Relaxed structures: BaSi2

Films of BaSi2 with (11-20) faces were cut to different thicknesses. Each has the bulk's composition, and bare surfaces. The in-plane lattice was held at the bulk's, and all atoms relaxed.

The (11-20) surface of BaSi2 (P6/mmm), 4.1 Å film, relaxed in PBEsol (VASP):
6
Lattice="5.0033 0 0 0 7.0859 0 0 0 15.0538" pbc="T T F"
Ba 0 3.543 6.296
Si 2.502 1.142 6.546
Si 2.502 5.944 6.546
Si 2.502 2.401 8.507
Si 2.502 4.685 8.507
Ba 0 0 8.757

The (11-20) surface of BaSi2 (P6/mmm), 8.2 Å film, relaxed in PBEsol (VASP):
12
Lattice="5.0033 0 0 0 7.0859 0 0 0 19.1613" pbc="T T F"
Ba 0 3.543 6.234
Si 2.502 1.181 6.453
Si 2.502 5.905 6.453
Ba 0 0 8.512
Si 2.502 2.329 8.517
Si 2.502 4.757 8.517
Si 2.502 1.214 10.644
Ba 0 3.543 10.65
Si 2.502 5.872 10.644
Si 2.502 2.362 12.708
Si 2.502 4.724 12.708
Ba 0 0 12.927

The (11-20) surface of BaSi2 (P6/mmm), 12.3 Å film, relaxed in PBEsol (VASP):
18
Lattice="5.0033 0 0 0 7.0859 0 0 0 23.2688" pbc="T T F"
Ba 0 3.543 6.264
Si 2.502 1.178 6.484
Si 2.502 5.908 6.484
Ba 0 0 8.496
Si 2.502 2.348 8.53
Si 2.502 4.738 8.53
Si 2.502 1.195 10.61
Ba 0 3.543 10.62
Si 2.502 5.891 10.61
Ba 0 0 12.648
Si 2.502 2.348 12.658
Si 2.502 4.738 12.658
Si 2.502 1.195 14.739
Si 2.502 5.891 14.739
Ba 0 3.543 14.773
Si 2.502 2.365 16.785
Si 2.502 4.721 16.785
Ba 0 0 17.004

The (11-20) surface of BaSi2 (P6/mmm), 16.4 Å film, relaxed in PBEsol (VASP):
24
Lattice="5.0033 0 0 0 7.0859 0 0 0 27.3763" pbc="T T F"
Ba 0 3.543 6.293
Si 2.502 1.177 6.506
Si 2.502 5.909 6.506
Ba 0 0 8.517
Si 2.502 2.352 8.545
Si 2.502 4.734 8.545
Si 2.502 1.192 10.629
Ba 0 3.543 10.623
Si 2.502 5.894 10.629
Ba 0 0 12.655
Si 2.502 2.362 12.671
Si 2.502 4.724 12.671
Si 2.502 1.181 14.705
Ba 0 3.543 14.722
Si 2.502 5.905 14.705
Si 2.502 2.351 16.747
Si 2.502 4.735 16.747
Ba 0 0 16.753
Si 2.502 1.191 18.831
Si 2.502 5.895 18.831
Ba 0 3.543 18.86
Si 2.502 2.366 20.87
Si 2.502 4.72 20.87
Ba 0 0 21.084
